Crystal record: Ni5Ag4 (I4/m)

This crystal was modelled from Pd5Au4 (I4/m) by replacing Au by Ag, then replacing Pd by Ni.

Method
The geometry is from r2SCAN (VASP, 500 eV cutoff) under symmetry constraints. Values from PBEsol (VASP) and the machine-learned potential SevenNet-l3i5 follow a separate relaxation.

Computing times, on virtual CPUs of a shared Intel Xeon server
Method | k-points | One run
r2SCAN (VASP) | 11×11×11 | not given
PBEsol (VASP) | 11×11×11 | not given
SevenNet-l3i5 | n/a | 1.1 s on 1 CPU
PBEsol+DMFT (w2dynamics) | 14×14×14 | 21 min on 16 CPUs
One run is the wall time to compute the 9-atom cell from scratch, at fixed geometry with those k-points, plus any analysis of its bands, orbitals and charges, which differs between methods. DMFT's k-points and times are for primitive cells, which can have fewer atoms, and one run covers its bands and all the iterations of its loop.

A machine-learned potential finds that this structure, once disturbed, distorts and gains at least 50 meV per atom. r2SCAN tends to overstate a metal's moments. The density of states is a broadened average over interpolated bands, and can be 20% or more from the value at the Fermi level itself. The spins were started parallel, and another order may lie lower.

Structure
The crystal is tetragonal (I4/m). Its primitive cell in POSCAR format:
Ni5Ag4
1.0
0 0 -2.7944
4.7367 -4.7367 -1.3972
-4.7367 -4.7367 1.3972
Ni Ag
5 4
Direct
0 0 0
0.6174 0.0476 0.2825
0.3826 0.9524 0.7175
0.6651 0.7175 0.0476
0.3349 0.2825 0.9524
0.6743 0.2658 0.6144
0.3257 0.7342 0.3856
0.9401 0.3856 0.2658
0.0599 0.6144 0.7342

Stability
At 0 K, SevenNet-l3i5 finds it unstable, with imaginary vibration at the zone centre (down to 27i cm⁻¹). In r2SCAN it is unstable against its elements.

Properties
Formation energy (eV/atom): r2SCAN gives 0.310, PBEsol gives 0.283, SevenNet-l3i5 gives 0.258
Spin moment per atom (μB): r2SCAN gives 0.34, PBEsol gives 0.19
Volume per atom (Å³): r2SCAN gives 13.93, PBEsol gives 13.38, SevenNet-l3i5 gives 14.52
Density of states at E_F (states/eV per atom): r2SCAN gives 0.79, PBEsol gives 1.24

It has no band gap in r2SCAN, and the states at the Fermi level are mainly Ni d. Dynamical mean-field theory (PBEsol+DMFT in w2dynamics; U = 8.5 eV and J = 0.93 eV on Ni d) describes the paramagnet at 600 K. Such results depend on U and J. The paramagnet is a Fermi liquid. It has a mass enhancement of 3.0 and no large unscreened d moment.